Relaxed structures: FeGe

Superlattices of FeGe and NiGe were built with (0001) interfaces. Each has n planes of Fe and then n of Ni, and n was varied. Each stands free: its atoms and lattice relaxed, so the two kinds of layer share one in-plane lattice. The two pure crystals are given unstrained, in the same structure.

FeNiGe2 (P6/mmm), 1 + 1 superlattice, spin-polarized, relaxed in r2SCAN (VASP) (doubtful):
{"group": "P6/mmm", "cell": {"a": 4.974, "c": 8.007}, "sites": [["Fe", "3g", 0, 0.5, 0.5], ["Ge", "1a", 0, 0, 0], ["Ge", "1b", 0, 0, 0.5], ["Ge", "4h", "1/3", "2/3", 0.2445], ["Ni", "3f", 0, 0.5, 0]]}

FeNiGe2 (P6/mmm), 2 + 2 superlattice, spin-polarized, relaxed in PBEsol (GPAW):
{"group": "P6/mmm", "cell": {"a": 4.935, "c": 15.681}, "sites": [["Fe", "6i", 0, 0.5, 0.3731], ["Ge", "2c", "1/3", "2/3", 0], ["Ge", "2d", "1/3", "2/3", 0.5], ["Ge", "2e", 0, 0, 0.0846], ["Ge", "2e", 0, 0, 0.3733], ["Ge", "4h", "1/3", "2/3", 0.2462], ["Ni", "6i", 0, 0.5, 0.1231]]}

NiGe (P6/mmm), relaxed in PBEsol (GPAW):
{"group": "P6/mmm", "cell": {"a": 4.949, "c": 3.905}, "sites": [["Ge", "1a", 0, 0, 0], ["Ge", "2d", "1/3", "2/3", 0.5], ["Ni", "3f", 0, 0.5, 0]]}
